Computed properties of Li2ZnGeSe4 (Pmn21)

Li2ZnGeSe4 was derived from Cu2ZnSiSe4 (Pmn21) by replacing Si by Ge, then replacing Cu by Li.

HSE06: hybrid DFT (VASP), gave the structure
G0W0@r2SCAN: many-body GW (VASP), at the HSE06 geometry
r2SCAN: meta-GGA DFT (VASP), relaxed for itself

Computing times, on virtual CPUs of a shared Intel Xeon server
Method | k-points | One run
HSE06 (VASP) | 2×2×2 | 4.6 min on 12 CPUs
r2SCAN (VASP) | 3×4×4 | 4.2 min on 8 CPUs
G0W0@r2SCAN (VASP) | 2×2×2 | 25 min on 16 CPUs
evGW0@r2SCAN (VASP) | 1×2×2 | 19 min on 16 CPUs
One run is the wall time to compute the 16-atom cell from scratch, at fixed geometry with those k-points, plus any analysis of its bands, orbitals and charges, which differs between methods. Semilocal runs correct the energies, forces and stresses of HSE06 (VASP) for a coarse k-mesh, and a single run's time leaves them out.

The G0W0@r2SCAN gap is rough, as its basis and k-mesh aren't fully converged. The HSE06 k-mesh is coarse, which can put its gap about 0.1 eV off.

The crystal is orthorhombic (Pmn21). Its primitive cell in fractional coordinates:
a, b, c = 7.868, 7.195, 6.607 Å; α, β, γ = 90°, 90°, 90°
Ge 0 0.337 0.006
Ge 0.5 0.663 0.506
Li 0.2466 0.8288 0.0042
Li 0.2534 0.1712 0.5042
Li 0.7534 0.8288 0.0042
Li 0.7466 0.1712 0.5042
Zn 0 0.6468 0.5096
Zn 0.5 0.3532 0.0096
Se 0 0.6416 0.1335
Se 0.5 0.3584 0.6335
Se 0 0.3318 0.6485
Se 0.5 0.6682 0.1485
Se 0.2431 0.1721 0.1191
Se 0.2569 0.8279 0.6191
Se 0.7569 0.1721 0.1191
Se 0.7431 0.8279 0.6191

Property | HSE06 | G0W0@r2SCAN | r2SCAN
Band gap (eV) | 2.42 | 2.90 | 1.80
Formation energy (eV/atom) | −0.899 | n/a | −0.909
Volume per atom (Å³) | 23.37 | n/a | 23.26
Harmonic-mean electron mass (m_e) | n/a | n/a | 0.242

In HSE06 the gap is direct; the valence edge is mainly Se p; the conduction edge is mainly Se p, Se s and Ge s. The self-consistent evGW0@r2SCAN in the program VASP gives a band gap of 3.09 eV.

At 0 K, the machine-learned potential PET-OMAD-S finds no imaginary vibration in a supercell of 32 atoms.